Relaxed structures: CsTiTe2

In CsTiTe2, a fraction x of the Te atoms was replaced by Se. Every composition used one cell of 8 atoms with 4 of these sites, and the atoms and the lattice relaxed.

CsTiTe2 (C2/c), spin-polarized, relaxed in PBEsol (our DFT code):
{"group": "C2/c", "cell": {"a": 8.05, "b": 13.41, "c": 6.398, "beta": 113.12}, "sites": [["Cs", "4e", 0, 0.1443, 0.75], ["Te", "8f", 0.2035, 0.3894, 0.6035], ["Ti", "4e", 0, 0.4985, 0.25]]}

CsTiTe2 (C2/c), spin-polarized, relaxed in r2SCAN+rVV10 (our DFT code):
{"group": "C2/c", "cell": {"a": 8.136, "b": 13.503, "c": 6.454, "beta": 113.35}, "sites": [["Cs", "4e", 0, 0.1443, 0.75], ["Te", "8f", 0.2023, 0.3893, 0.6053], ["Ti", "4e", 0, 0.4979, 0.25]]}

CsTiTe2 (C2/c), spin-polarized, relaxed in SCAN+rVV10 (VASP):
{"group": "C2/c", "cell": {"a": 8.161, "b": 13.57, "c": 6.432, "beta": 113.42}, "sites": [["Cs", "4e", 0, 0.1443, 0.25], ["Te", "8f", 0.2018, 0.3894, 0.1027], ["Ti", "4e", 0, 0.4998, 0.75]]}

CsTiTe2 (C2/c), spin-polarized, relaxed in PBE0 (our DFT code):
{"group": "C2/c", "cell": {"a": 8.412, "b": 13.829, "c": 6.419, "beta": 112.35}, "sites": [["Cs", "4e", 0, 0.1432, 0.75], ["Te", "8f", 0.1956, 0.3923, 0.6019], ["Ti", "4e", 0, 0.4979, 0.25]]}

Cs2Ti2Te3Se (P1), spin-polarized, relaxed in PBEsol (our DFT code):
8
Lattice="3.9922 -6.6524 -0.1131 3.9858 6.6486 0.054 -2.4268 0.0725 5.8286" pbc="T T T"
Te 5.377 1.468 0.564
Ti 3.403 -0.053 1.473
Cs 3.301 4.744 1.482
Te 1.397 1.48 2.275
Se 4.074 -1.276 3.477
Cs 2.222 -4.655 4.228
Ti 2.211 0.035 4.341
Te 0.219 -1.469 5.237

Cs2Ti2Te3Se (P1), spin-polarized, relaxed in r2SCAN (our DFT code):
8
Lattice="4.1043 -6.806 -0.0697 4.1316 6.822 0.0594 -2.4689 0.0506 5.897" pbc="T T T"
Te 5.521 1.475 0.611
Ti 3.52 -0.052 1.519
Cs 3.439 4.866 1.492
Te 1.503 1.502 2.332
Se 4.176 -1.292 3.541
Cs 2.303 -4.782 4.325
Ti 2.308 0.035 4.415
Te 0.298 -1.486 5.313

CsTiTeSe (Cc), spin-polarized, relaxed in PBEsol (our DFT code):
{"group": "Cc", "cell": {"a": 7.927, "b": 13.091, "c": 6.226, "beta": 113.1}, "sites": [["Cs", "4a", 0.4915, 0.3563, 0.2364], ["Se", "4a", 0.198, 0.4019, 0.6062], ["Te", "4a", 0.3005, 0.1154, 0.3992], ["Ti", "4a", 0.0099, 0.4979, 0.2582]]}

CsTiTeSe (Cc), spin-polarized, relaxed in r2SCAN (our DFT code):
{"group": "Cc", "cell": {"a": 8.151, "b": 13.426, "c": 6.299, "beta": 112.93}, "sites": [["Cs", "4a", 0.0091, 0.1437, 0.2652], ["Se", "4a", 0.3066, 0.096, 0.8942], ["Te", "4a", 0.1942, 0.3861, 0.0993], ["Ti", "4a", 0.4901, 0.0024, 0.2413]]}

CsTiTeSe (Cc), spin-polarized, relaxed in r2SCAN+rVV10 (our DFT code):
{"group": "Cc", "cell": {"a": 7.984, "b": 13.13, "c": 6.273, "beta": 113.38}, "sites": [["Cs", "4a", 0.0079, 0.1442, 0.2648], ["Se", "4a", 0.3031, 0.0991, 0.8923], ["Te", "4a", 0.1991, 0.3841, 0.1018], ["Ti", "4a", 0.4899, 0.0025, 0.2411]]}

CsTiTeSe (Cc), spin-polarized, relaxed in SCAN+rVV10 (VASP):
{"group": "Cc", "cell": {"a": 7.987, "b": 13.211, "c": 6.256, "beta": 113.27}, "sites": [["Cs", "4a", 0.0079, 0.1446, 0.2643], ["Se", "4a", 0.3031, 0.0989, 0.8938], ["Te", "4a", 0.199, 0.3846, 0.1004], ["Ti", "4a", 0.49, 0.0017, 0.2415]]}

CsTiTeSe (Cc), spin-polarized, relaxed in PBE0 (our DFT code):
{"group": "Cc", "cell": {"a": 8.228, "b": 13.538, "c": 6.243, "beta": 112.51}, "sites": [["Cs", "4a", 0.0091, 0.1429, 0.2643], ["Se", "4a", 0.3086, 0.095, 0.8955], ["Te", "4a", 0.1918, 0.3868, 0.0984], ["Ti", "4a", 0.4905, 0.0022, 0.2418]]}

Cs2Ti2TeSe3 (P1), spin-polarized, relaxed in PBEsol (our DFT code):
8
Lattice="3.9243 -6.4847 -0.1904 3.8641 6.4488 0.1429 -2.362 0.1539 5.6736" pbc="T T T"
Se 5.134 1.362 0.515
Ti 3.317 0.026 1.436
Cs 3.135 4.575 1.545
Se 1.44 1.366 2.23
Se 4.044 -1.157 3.444
Cs 2.261 -4.465 3.974
Ti 2.159 0.172 4.241
Te 0.215 -1.406 5.12

Cs2Ti2TeSe3 (P1), spin-polarized, relaxed in r2SCAN (our DFT code):
8
Lattice="4.0057 -6.6171 -0.161 3.9967 6.6113 0.153 -2.3974 0.1379 5.7316" pbc="T T T"
Se 5.243 1.385 0.546
Ti 3.415 0.038 1.475
Cs 3.252 4.684 1.563
Se 1.533 1.396 2.281
Se 4.136 -1.163 3.496
Cs 2.32 -4.574 4.038
Ti 2.241 0.178 4.306
Te 0.28 -1.415 5.19

CsTiSe2 (C2/c), spin-polarized, relaxed in PBEsol (our DFT code):
{"group": "C2/c", "cell": {"a": 7.675, "b": 12.647, "c": 6.068, "beta": 112.61}, "sites": [["Cs", "4e", 0, 0.1476, 0.75], ["Se", "8f", 0.1952, 0.3954, 0.6014], ["Ti", "4e", 0, 0.4968, 0.25]]}

CsTiSe2 (C2/c), spin-polarized, relaxed in r2SCAN+rVV10 (our DFT code):
{"group": "C2/c", "cell": {"a": 7.695, "b": 12.706, "c": 6.105, "beta": 112.92}, "sites": [["Cs", "4e", 0, 0.1481, 0.75], ["Se", "8f", 0.1951, 0.3948, 0.6022], ["Ti", "4e", 0, 0.4967, 0.25]]}

CsTiSe2 (C2/c), spin-polarized, relaxed in PBE0 (our DFT code):
{"group": "C2/c", "cell": {"a": 7.951, "b": 13.039, "c": 6.086, "beta": 112.12}, "sites": [["Cs", "4e", 0, 0.1473, 0.75], ["Se", "8f", 0.1883, 0.3976, 0.5989], ["Ti", "4e", 0, 0.4971, 0.25]]}
